Relaxed structures: GaAlAsSb

One point defect at a time was put into GaAlAsSb: Al vacancy; As vacancy; Ga-on-As antisite. The perfect cell has 28 atoms. Its lattice was held, and the atoms relaxed.

A neutral Al vacancy in GaAlAsSb (R3m), 28-atom cell, spin-polarized, relaxed in PBEsol (VASP):
{"group": "R3", "cell": {"a": 11.08, "c": 20.527}, "sites": [["Al", "9b", 0.0607, 0.8105, 0.4569], ["Al", "9b", 0.141, 0.417, 0.7927], ["As", "3a", 0, 0, 0.8965], ["As", "9b", 0.049, 0.8079, 0.577], ["As", "9b", 0.1411, 0.4256, 0.913], ["Ga", "3a", 0, 0, 0.2799], ["Ga", "9b", 0.0446, 0.8182, 0.9463], ["Ga", "9b", 0.1452, 0.4317, 0.2824], ["Sb", "3a", 0, 0, 0.4098], ["Sb", "9b", 0.0551, 0.8138, 0.0768], ["Sb", "9b", 0.1761, 0.4736, 0.4124]]}

A neutral As vacancy in GaAlAsSb (R3m), 28-atom cell, relaxed in PBEsol (VASP) (doubtful):
{"group": "R3", "cell": {"a": 11.08, "c": 20.527}, "sites": [["Al", "3a", 0, 0, 0.3003], ["Al", "9b", 0.0531, 0.8083, 0.8829], ["Al", "9b", 0.1418, 0.4257, 0.2175], ["As", "9b", 0.0431, 0.8071, 0.0032], ["As", "9b", 0.1395, 0.4312, 0.3381], ["Ga", "3a", 0, 0, 0.7063], ["Ga", "9b", 0.048, 0.8172, 0.3632], ["Ga", "9b", 0.1452, 0.4358, 0.7107], ["Sb", "3a", 0, 0, 0.8348], ["Sb", "9b", 0.05, 0.8123, 0.496], ["Sb", "9b", 0.1698, 0.4653, 0.8448]]}

A neutral Ga-on-As antisite in GaAlAsSb (R3m), 28-atom cell, relaxed in PBEsol (VASP):
{"group": "R3", "cell": {"a": 11.08, "c": 20.527}, "sites": [["Al", "3a", 0, 0, 0.2186], ["Al", "9b", 0.0458, 0.8091, 0.8883], ["Al", "9b", 0.1448, 0.4324, 0.2204], ["As", "9b", 0.0429, 0.8073, 0.0081], ["As", "9b", 0.1439, 0.4316, 0.3404], ["Ga", "3a", 0, 0, 0.3444], ["Ga", "3a", 0, 0, 0.7094], ["Ga", "9b", 0.0485, 0.8112, 0.3714], ["Ga", "9b", 0.1407, 0.4299, 0.7092], ["Sb", "3a", 0, 0, 0.838], ["Sb", "9b", 0.0469, 0.808, 0.5027], ["Sb", "9b", 0.1409, 0.4265, 0.8395]]}
